Relaxed structures: Cu5As2O10

In Cu5As2O10, a fraction x of the As atoms was replaced by Sb. Every composition used one cell of 17 atoms with 2 of these sites, and the atoms and the lattice relaxed.

Cu5As2O10 (P-1), spin-polarized, relaxed in PBEsol:
{"group": "P-1", "cell": {"a": 5.145, "b": 6.212, "c": 6.285, "alpha": 100.88, "beta": 96.19, "gamma": 94.84}, "sites": [["As", "2i", 0.4042, 0.6633, 0.2705], ["Cu", "1b", 0, 0, 0.5], ["Cu", "2i", 0.143, 0.6623, 0.721], ["Cu", "2i", 0.2567, 0.1225, 0.053], ["O", "2i", 0.0172, 0.9439, 0.785], ["O", "2i", 0.1884, 0.4346, 0.1635], ["O", "2i", 0.2873, 0.8148, 0.4932], ["O", "2i", 0.2881, 0.3897, 0.6451], ["O", "2i", 0.4195, 0.8151, 0.0671]]}

Cu5SbAsO10 (P1), spin-polarized, relaxed in PBEsol (doubtful):
17
Lattice="5.2318 0.0482 -0.0113 -0.5137 6.1983 -0.0352 -0.7425 -1.2616 6.2062" pbc="T T T"
Cu 1.299 0.633 0.386
O 1.78 4.946 0.422
O 0.646 2.486 0.989
O 5.043 0.094 1.317
Cu 4.16 1.756 1.688
As 1.566 3.761 1.664
O 3.067 3.239 2.281
O 3.291 0.468 2.957
O 0.724 4.449 3.027
Cu -0.331 -0.613 3.068
O 0.626 1.659 3.935
Cu -0.219 3.288 4.39
Sb 2.387 1.229 4.468
O -1.004 4.972 4.807
O 3.42 2.611 5.287
Cu 2.722 4.353 5.807
O 2.257 -0.082 5.887
